Relaxed structures: Na

In pure Na, a fraction x of the Na atoms was replaced by K. Every composition used one cell of 4 atoms, and the atoms and the lattice relaxed.

Na (Im-3m), relaxed in PBE (VASP):
{"group": "Im-3m", "cell": {"a": 4.178}, "sites": [["Na", "2a", 0, 0, 0]]}

KNa3 (Fm-3m), relaxed in PBE (VASP):
{"group": "Fm-3m", "cell": {"a": 8.928}, "sites": [["K", "4a", 0, 0, 0], ["Na", "4b", 0, 0, 0.5], ["Na", "8c", 0.25, 0.25, 0.25]]}

KNa (Pm-3m), relaxed in PBE (VASP):
{"group": "Pm-3m", "cell": {"a": 4.752}, "sites": [["K", "1b", 0.5, 0.5, 0.5], ["Na", "1a", 0, 0, 0]]}

K3Na (Fm-3m), relaxed in PBE (VASP):
{"group": "Fm-3m", "cell": {"a": 10.01}, "sites": [["K", "4a", 0, 0, 0], ["K", "8c", 0.25, 0.25, 0.25], ["Na", "4b", 0, 0, 0.5]]}
